Relaxed structures: TaW3

A uniaxial stress strained TaW3 along [001]. Positive strain is tensile. Indices refer to the conventional cell of the ordered crystal (Ama2). On the cubic axes of the simpler crystal in which Ta and W aren't told apart, [001] is of the type <110>. The atoms and the rest of the lattice relaxed, so that the only stress is the imposed one.

TaW3 (Ama2), +0.75% uniaxial strain along [001], relaxed in PBE (VASP):
{"group": "Ama2", "cell": {"a": 5.123, "b": 7.224, "c": 7.314}, "sites": [["Ta", "4b", 0.25, 0.1242, 0.1268], ["W", "4a", 0, 0, 0.4965], ["W", "4b", 0.25, 0.245, 0.7501], ["W", "4b", 0.25, 0.3737, 0.3766]]}

TaW3 (Ama2), +1.5% uniaxial strain along [001], relaxed in PBE (VASP):
{"group": "Ama2", "cell": {"a": 5.119, "b": 7.192, "c": 7.369}, "sites": [["Ta", "4b", 0.25, 0.124, 0.1271], ["W", "4a", 0, 0, 0.4962], ["W", "4b", 0.25, 0.2448, 0.7503], ["W", "4b", 0.25, 0.3741, 0.3764]]}

TaW3 (Ama2), +2.25% uniaxial strain along [001], relaxed in PBE (VASP):
{"group": "Ama2", "cell": {"a": 5.114, "b": 7.161, "c": 7.423}, "sites": [["Ta", "4b", 0.25, 0.1239, 0.1273], ["W", "4a", 0, 0, 0.496], ["W", "4b", 0.25, 0.2446, 0.7505], ["W", "4b", 0.25, 0.3745, 0.3762]]}

TaW3 (Ama2), +2.25% uniaxial strain along [001], other dimensions held, relaxed in PBE (VASP):
{"group": "Ama2", "cell": {"a": 5.127, "b": 7.257, "c": 7.423}, "sites": [["Ta", "4b", 0.25, 0.1239, 0.1272], ["W", "4a", 0, 0, 0.496], ["W", "4b", 0.25, 0.2447, 0.7504], ["W", "4b", 0.25, 0.374, 0.3764]]}
